Relaxed structures: GaVC2

One point defect at a time was put into GaVC2: C vacancy (site 5 of 10); C vacancy (site 8 of 10); V vacancy (site 5 of 5). The perfect cell has 40 atoms. Its lattice was held, and the atoms relaxed.

A neutral C vacancy (site 5 of 10) in GaVC2 (Cm), 40-atom cell, spin-polarized, relaxed in PBEsol:
39
Lattice="-0.3717 3.2783 5.5575 0.3717 3.2783 -5.5575 -12.9753 -1.6392 -0.0331" pbc="T T T"
C -2.41 3.278 -4.029
Ga -0.415 3.278 -3.803
C -5.14 1.641 -3.171
Ga -3.098 1.64 -3.077
C 0.043 1.659 -2.713
C 0.043 4.898 -2.715
Ga -10.879 3.268 -2.537
C -7.549 3.281 -2.424
V -5.733 3.279 -2.286
C -10.253 1.64 -1.536
Ga -8.236 1.64 -1.527
C -2.456 1.629 -1.099
C -2.454 4.929 -1.099
V -0.535 1.576 -0.97
V -0.532 4.982 -0.97
C -5.147 -0.002 -0.399
C -5.125 3.278 -0.399
V -3.139 -0.001 -0.267
V -3.108 3.279 -0.269
C -0.052 3.279 -0.166
V -11.07 1.639 0.105
V -11.013 4.916 0.152
C -7.648 1.64 0.38
C -7.654 4.919 0.381
V -5.834 1.642 0.472
V -5.838 4.914 0.472
C -10.552 -0.003 1.07
C -10.549 3.279 1.072
Ga -8.454 0.004 1.211
Ga -8.452 3.275 1.212
C -2.814 3.278 1.534
Ga -0.834 3.279 1.801
C -5.509 1.637 2.387
Ga -3.467 1.638 2.481
Ga -11.25 3.289 3.022
C -7.921 3.277 3.136
V -6.106 3.277 3.268
C -10.646 1.639 4.035
Ga -8.615 1.64 4.031

A neutral C vacancy (site 8 of 10) in GaVC2 (Cm), 40-atom cell, relaxed in PBEsol:
39
Lattice="-0.3717 3.2783 5.5575 0.3717 3.2783 -5.5575 -12.9753 -1.6392 -0.0331" pbc="T T T"
C -2.442 3.279 -3.995
Ga -0.447 3.278 -3.742
C -5.16 1.64 -3.158
Ga -3.106 1.635 -3.051
C 0.077 1.654 -2.694
C 0.078 4.9 -2.692
Ga -10.892 3.306 -2.627
C -7.59 3.278 -2.431
V -5.758 3.274 -2.277
Ga -8.248 1.64 -1.576
C -2.473 1.657 -1.068
C -2.487 4.899 -1.063
V -0.531 1.662 -0.951
V -0.54 4.892 -0.952
C -5.152 0.004 -0.385
C -5.172 3.273 -0.379
V -3.15 0.004 -0.23
V -3.185 3.275 -0.219
C -12.805 1.64 -0.079
V -10.888 1.64 0.035
V -11.023 4.915 0.109
C -7.727 1.641 0.321
C -7.669 4.92 0.361
V -5.879 1.637 0.468
V -5.85 4.921 0.485
C -10.511 0.04 1.036
C -10.512 3.24 1.041
Ga -8.432 0.004 1.202
Ga -8.432 3.279 1.203
C -2.784 3.274 1.57
Ga -0.78 3.277 1.829
C -5.556 1.639 2.386
Ga -3.497 1.641 2.503
Ga -11.264 3.254 2.938
C -7.961 3.281 3.128
V -6.128 3.285 3.281
C -10.643 1.636 3.98
Ga -8.614 1.64 4.019
C -13.323 1.634 5.425
